Crystal record: Ta3AlCN3 (Pmm2)

Ta3AlCN3 was derived from Nb3VCN3 (Pmm2; itself made from NbN by substitution) by replacing V by Al, then replacing Nb by Ta.

The geometry is from r2SCAN (VASP, 520 eV cutoff) under symmetry constraints. Values from PBE (Quantum ESPRESSO) and the machine-learned potential MACE-MPA-0 follow a separate relaxation.

Computing times, on virtual CPUs of a shared server
Method | k-points | One run
r2SCAN (VASP) | 11×8×6 | not given
PBE (Quantum ESPRESSO) | 11×8×6 | 1.7 min on 4 CPUs
LAK (VASP) | 11×8×6 | not given
MACE-MPA-0 | n/a | under 1 s on 1 CPU
One run is the wall time to compute the 8-atom cell from scratch, at fixed geometry with those k-points, plus any analysis of its bands, orbitals and charges, which differs between methods.

A machine-learned potential finds that this structure, once disturbed, distorts and gains at least 5 meV per atom. The density of states is a broadened average over interpolated bands, and can be 20% or more from the value at the Fermi level itself. The formation energy's elemental references include diamond-cubic C.

Orthorhombic, Pmm2 (No. 25), with a = 3.035 Å, b = 4.348 Å, c = 6.271 Å
C 1d (1/2, 1/2, 0.228)
N 1a (0, 0, 0.993), 1a (0, 0, 0.497), 1d (1/2, 1/2, 0.786)
Al 1b (0, 1/2, 0.005)
Ta 1b (0, 1/2, 0.496), 1c (1/2, 0, 0.739), 1c (1/2, 0, 0.256)

At 0 K, MACE-MPA-0 finds it unstable, with imaginary vibration at the zone centre (down to 144i cm⁻¹).

Property | Method and value
Formation energy (eV/atom) | r2SCAN gives −0.915, PBE gives −0.774, MACE-MPA-0 gives −0.806
Volume per atom (Å³) | r2SCAN gives 10.35, PBE gives 10.46, MACE-MPA-0 gives 10.57
Density of states within 0.4 eV of E_F (states/eV per atom) | r2SCAN gives 0.27, PBE gives 0.29

It has no band gap in r2SCAN, and the states at the Fermi level are mainly Ta d.